Relaxed structures: Al5InTe3Se3

Biaxial strain was applied to a sheet of Al5InTe3Se3 in its plane. Positive strain is tensile. Only the atoms relaxed in the strained cells.

A sheet of Al5InTe3Se3, relaxed in LDA (CP2K):
12
Lattice="10.3139 -0.0004 0 -0.7407 3.8384 0 0 0 18.3742" pbc="T T F"
Te 2.207 0.426 6.601
Se 5.137 2.982 6.624
Se 8.869 1.712 6.795
Al 3.081 2.585 7.824
Al 9.504 3.825 7.878
In 6.56 1.266 8.026
Al 3.065 2.582 10.37
Al 9.55 3.834 10.422
Al 6.545 1.263 10.649
Te 2.271 0.438 11.68
Se 5.116 2.978 11.664
Te 8.837 1.705 11.826

A sheet of Al5InTe3Se3, +1% biaxial strain in its plane, relaxed in r2SCAN (VASP):
12
Lattice="10.6025 0.0028 0 -0.7603 3.9397 0 0 0 18.3742" pbc="T T F"
Te 2.27 0.438 6.621
Se 5.266 3.059 6.641
Se 9.13 1.762 6.826
Al 3.164 2.654 7.809
Al 9.777 3.93 7.865
In 6.746 1.302 8.002
Al 3.15 2.651 10.387
Al 9.822 3.939 10.44
Al 6.728 1.298 10.662
Se 5.268 3.06 11.629
Te 2.335 0.451 11.668
Te 9.075 1.751 11.809

A sheet of Al5InTe3Se3, +1% biaxial strain in its plane, relaxed in PBEsol (VASP):
12
Lattice="10.4977 0.0007 0 -0.7535 3.9048 0 0 0 18.3742" pbc="T T F"
Te 2.248 0.434 6.6
Se 5.225 3.033 6.616
Se 9.029 1.742 6.794
Al 3.138 2.631 7.815
Al 9.674 3.892 7.864
In 6.675 1.288 8.004
Al 3.124 2.628 10.388
Al 9.721 3.901 10.433
Al 6.658 1.285 10.657
Te 2.309 0.446 11.689
Se 5.213 3.031 11.67
Te 8.991 1.735 11.829

A sheet of Al5InTe3Se3, +1% biaxial strain in its plane, relaxed in LDA (CP2K):
12
Lattice="10.4178 -0.0004 0 -0.7482 3.8771 0 0 0 18.3742" pbc="T T F"
Te 2.231 0.431 6.625
Se 5.181 3.011 6.64
Se 8.963 1.73 6.814
Al 3.11 2.611 7.83
Al 9.601 3.864 7.881
In 6.627 1.279 8.016
Al 3.096 2.608 10.375
Al 9.649 3.873 10.424
Al 6.61 1.276 10.641
Se 5.172 3.009 11.643
Te 2.294 0.443 11.667
Te 8.922 1.722 11.804

A sheet of Al5InTe3Se3, +2% biaxial strain in its plane, relaxed in r2SCAN (VASP):
12
Lattice="10.7074 0.0028 0 -0.7678 3.9787 0 0 0 18.3742" pbc="T T F"
Te 2.295 0.443 6.644
Se 5.311 3.088 6.657
Se 9.224 1.78 6.847
Al 3.194 2.68 7.814
Al 9.875 3.969 7.867
In 6.812 1.314 7.994
Al 3.181 2.677 10.391
Al 9.921 3.978 10.441
Al 6.794 1.311 10.656
Se 5.324 3.091 11.609
Te 2.359 0.455 11.653
Te 9.161 1.768 11.787

A sheet of Al5InTe3Se3, +2% biaxial strain in its plane, relaxed in PBEsol (VASP):
12
Lattice="10.6016 0.0007 0 -0.761 3.9434 0 0 0 18.3742" pbc="T T F"
Te 2.271 0.438 6.624
Se 5.268 3.062 6.631
Se 9.123 1.76 6.816
Al 3.168 2.656 7.82
Al 9.771 3.931 7.869
In 6.739 1.301 7.994
Al 3.155 2.654 10.391
Al 9.821 3.94 10.436
Al 6.724 1.297 10.649
Se 5.27 3.062 11.647
Te 2.334 0.45 11.674
Te 9.075 1.751 11.807

A sheet of Al5InTe3Se3, +2% biaxial strain in its plane, relaxed in LDA (CP2K):
12
Lattice="10.521 -0.0004 0 -0.7556 3.9155 0 0 0 18.3742" pbc="T T F"
Te 2.255 0.435 6.647
Se 5.224 3.039 6.655
Se 9.056 1.748 6.834
Al 3.139 2.636 7.835
Al 9.698 3.902 7.884
In 6.692 1.291 8.006
Al 3.126 2.634 10.379
Al 9.746 3.911 10.425
Al 6.675 1.288 10.633
Se 5.228 3.039 11.623
Te 2.318 0.447 11.654
Te 9.006 1.738 11.783

A sheet of Al5InTe3Se3, +4% biaxial strain in its plane, relaxed in r2SCAN (VASP):
12
Lattice="10.9174 0.0029 0 -0.7828 4.0567 0 0 0 18.3742" pbc="T T F"
Te 2.343 0.452 6.689
Se 5.4 3.146 6.689
Se 9.414 1.817 6.89
Al 3.253 2.732 7.823
Al 10.073 4.048 7.874
In 6.942 1.34 7.977
Al 3.244 2.73 10.397
Al 10.119 4.057 10.445
Al 6.927 1.337 10.643
Te 2.407 0.464 11.624
Se 5.437 3.153 11.564
Te 9.333 1.801 11.745

A sheet of Al5InTe3Se3, +4% biaxial strain in its plane, relaxed in PBEsol (VASP):
12
Lattice="10.8095 0.0007 0 -0.7759 4.0207 0 0 0 18.3742" pbc="T T F"
Te 2.32 0.448 6.671
Se 5.357 3.119 6.663
Se 9.311 1.797 6.859
Al 3.226 2.708 7.829
Al 9.967 4.009 7.876
In 6.871 1.326 7.976
Al 3.217 2.706 10.398
Al 10.016 4.018 10.441
Al 6.854 1.323 10.634
Te 2.381 0.459 11.644
Se 5.382 3.124 11.602
Te 9.244 1.784 11.764

A sheet of Al5InTe3Se3, +4% biaxial strain in its plane, relaxed in LDA (CP2K):
12
Lattice="10.7273 -0.0004 0 -0.7704 3.9923 0 0 0 18.3742" pbc="T T F"
Te 2.303 0.444 6.69
Se 5.313 3.096 6.688
Se 9.242 1.783 6.876
Al 3.197 2.687 7.844
Al 9.892 3.979 7.891
In 6.822 1.316 7.989
Al 3.187 2.685 10.385
Al 9.941 3.989 10.429
Al 6.805 1.313 10.62
Te 2.364 0.456 11.627
Se 5.338 3.101 11.579
Te 9.175 1.77 11.742
